Relaxed structures: InSbSeTe2

A uniaxial stress strained InSbSeTe2 along [1-100]. Positive strain is tensile. Indices refer to the conventional cell of the ordered crystal (R3m). The atoms and the rest of the lattice relaxed, so that the only stress is the imposed one.

InSbSeTe2 (R3m), relaxed in PBE+D3(BJ) (VASP):
{"group": "R3m", "cell": {"a": 4.185, "c": 28.604}, "sites": [["In", "3a", 0, 0, 0.4045], ["Sb", "3a", 0, 0, 0.6], ["Se", "3a", 0, 0, 0.7839], ["Te", "3a", 0, 0, 0.005], ["Te", "3a", 0, 0, 0.2066]]}

InSbSeTe2 (R3m), -1.5% uniaxial strain along [1-100], relaxed in PBE+D3(BJ) (VASP):
{"group": "Cm", "cell": {"a": 7.14, "b": 4.201, "c": 9.88, "beta": 103.63}, "sites": [["In", "2a", 0.0962, 0.5, 0.7868], ["Sb", "2a", 0.4002, 0, 0.1998], ["Se", "2a", 0.2163, 0, 0.6485], ["Te", "2a", 0.2939, 0.5, 0.38], ["Te", "2a", 0.4934, 0.5, 0.9849]]}

InSbSeTe2 (R3m), -0.75% uniaxial strain along [1-100], relaxed in PBE+D3(BJ) (VASP):
{"group": "Cm", "cell": {"a": 7.195, "b": 4.193, "c": 9.86, "beta": 103.94}, "sites": [["In", "2a", 0.4041, 0, 0.2133], ["Sb", "2a", 0.0999, 0.5, 0.8001], ["Se", "2a", 0.2838, 0.5, 0.3515], ["Te", "2a", 0.0058, 0, 0.015], ["Te", "2a", 0.2064, 0, 0.62]]}

InSbSeTe2 (R3m), +0.75% uniaxial strain along [1-100], relaxed in PBE+D3(BJ) (VASP):
{"group": "Cm", "cell": {"a": 7.304, "b": 4.179, "c": 9.808, "beta": 104.49}, "sites": [["In", "2a", 0.405, 0, 0.2138], ["Sb", "2a", 0.1, 0.5, 0.7997], ["Se", "2a", 0.284, 0.5, 0.352], ["Te", "2a", 0.0041, 0, 0.015], ["Te", "2a", 0.2068, 0, 0.6195]]}

InSbSeTe2 (R3m), +1.5% uniaxial strain along [1-100], relaxed in PBE+D3(BJ) (VASP):
{"group": "Cm", "cell": {"a": 7.358, "b": 4.172, "c": 9.779, "beta": 104.68}, "sites": [["In", "2a", 0.0946, 0.5, 0.7859], ["Sb", "2a", 0.3995, 0, 0.2005], ["Se", "2a", 0.2161, 0, 0.6477], ["Te", "2a", 0.2926, 0.5, 0.3808], ["Te", "2a", 0.4971, 0.5, 0.985]]}

InSbSeTe2 (R3m), +1.5% uniaxial strain along [1-100], other dimensions held, relaxed in PBE+D3(BJ) (VASP):
{"group": "Cm", "cell": {"a": 7.358, "b": 4.185, "c": 9.844, "beta": 104.43}, "sites": [["In", "2a", 0.4051, 0, 0.2133], ["Sb", "2a", 0.1011, 0.5, 0.8004], ["Se", "2a", 0.2829, 0.5, 0.3502], ["Te", "2a", 0.0025, 0, 0.0146], ["Te", "2a", 0.2084, 0, 0.6214]]}
